Relaxed structures: CoSn2

Films of CoSn2 with (101) faces were cut to different thicknesses. Each has the bulk's composition, and bare surfaces. The in-plane lattice was held at the bulk's, and all atoms relaxed.

The (101) surface of CoSn2 (I4/mcm), 4.1 Å film, relaxed in PBEsol:
6
Lattice="5.1957 -0.0001 0 -1.4028 5.0027 0 0 0 15.7331" pbc="T T F"
Sn 3.223 3.14 6.494
Co 0.557 3.412 6.975
Sn 0.933 0.833 7.059
Sn 1.873 4.918 8.674
Co 2.249 2.339 8.758
Sn -0.417 2.611 9.239
